Relaxed structures: Mg8S7Se

One point defect at a time was put into Mg8S7Se: S vacancy (site 1 of 7); S vacancy (site 6 of 7); Mg vacancy (site 8 of 8). The perfect cell has 48 atoms. Its lattice was held, and the atoms relaxed.

A neutral S vacancy (site 1 of 7) in Mg8S7Se (P3m1), 48-atom cell, relaxed in PBEsol (VASP):
{"group": "P31m", "cell": {"a": 6.985, "c": 26.08}, "sites": [["Mg", "1a", 0, 0, 0.1294], ["Mg", "1a", 0, 0, 0.6107], ["Mg", "2b", "1/3", "2/3", 0.1295], ["Mg", "2b", "1/3", "2/3", 0.6213], ["Mg", "3c", 0, 0.3095, 0.5046], ["Mg", "3c", 0, 0.3301, 0.7435], ["Mg", "3c", 0, 0.3328, 0.2548], ["Mg", "3c", 0, 0.3333, 0.0051], ["Mg", "3c", 0, 0.6643, 0.3792], ["Mg", "3c", 0, 0.6661, 0.8681], ["S", "1a", 0, 0, 0.0352], ["S", "2b", "1/3", "2/3", 0.0352], ["S", "2b", "1/3", "2/3", 0.5281], ["S", "3c", 0, 0.3268, 0.6489], ["S", "3c", 0, 0.329, 0.41], ["S", "3c", 0, 0.3332, 0.1602], ["S", "3c", 0, 0.6644, 0.7737], ["S", "3c", 0, 0.6658, 0.285], ["Se", "3c", 0, 0.3329, 0.9058]]}

A neutral S vacancy (site 6 of 7) in Mg8S7Se (P3m1), 48-atom cell, relaxed in PBEsol (VASP):
{"group": "P31m", "cell": {"a": 6.985, "c": 26.08}, "sites": [["Mg", "1a", 0, 0, 0.0052], ["Mg", "1a", 0, 0, 0.241], ["Mg", "1a", 0, 0, 0.499], ["Mg", "1a", 0, 0, 0.748], ["Mg", "2b", "1/3", "2/3", 0.0107], ["Mg", "2b", "1/3", "2/3", 0.2518], ["Mg", "2b", "1/3", "2/3", 0.4976], ["Mg", "2b", "1/3", "2/3", 0.7473], ["Mg", "3c", 0, 0.3302, 0.3729], ["Mg", "3c", 0, 0.3371, 0.8719], ["Mg", "3c", 0, 0.6667, 0.6223], ["Mg", "3c", 0, 0.6909, 0.1327], ["S", "1a", 0, 0, 0.405], ["S", "1a", 0, 0, 0.6533], ["S", "2b", "1/3", "2/3", 0.1578], ["S", "2b", "1/3", "2/3", 0.4029], ["S", "2b", "1/3", "2/3", 0.6529], ["S", "3c", 0, 0.3265, 0.2787], ["S", "3c", 0, 0.3344, 0.7777], ["S", "3c", 0, 0.6657, 0.5282], ["S", "3c", 0, 0.6726, 0.0386], ["Se", "1a", 0, 0, 0.907], ["Se", "2b", "1/3", "2/3", 0.911]]}

A neutral Mg vacancy (site 8 of 8) in Mg8S7Se (P3m1), 48-atom cell, spin-polarized, relaxed in PBEsol (VASP):
{"group": "P31m", "cell": {"a": 6.985, "c": 26.08}, "sites": [["Mg", "1a", 0, 0, 0.007], ["Mg", "1a", 0, 0, 0.2531], ["Mg", "1a", 0, 0, 0.7467], ["Mg", "2b", "1/3", "2/3", 0.0068], ["Mg", "2b", "1/3", "2/3", 0.2539], ["Mg", "2b", "1/3", "2/3", 0.4966], ["Mg", "2b", "1/3", "2/3", 0.7465], ["Mg", "3c", 0, 0.3304, 0.3763], ["Mg", "3c", 0, 0.3332, 0.87], ["Mg", "3c", 0, 0.6663, 0.1296], ["Mg", "3c", 0, 0.6682, 0.622], ["S", "1a", 0, 0, 0.1588], ["S", "1a", 0, 0, 0.4058], ["S", "1a", 0, 0, 0.6532], ["S", "2b", "1/3", "2/3", 0.1594], ["S", "2b", "1/3", "2/3", 0.4033], ["S", "2b", "1/3", "2/3", 0.6528], ["S", "3c", 0, 0.3322, 0.2821], ["S", "3c", 0, 0.3335, 0.7766], ["S", "3c", 0, 0.6558, 0.5288], ["S", "3c", 0, 0.6664, 0.0357], ["Se", "1a", 0, 0, 0.908], ["Se", "2b", "1/3", "2/3", 0.9078]]}
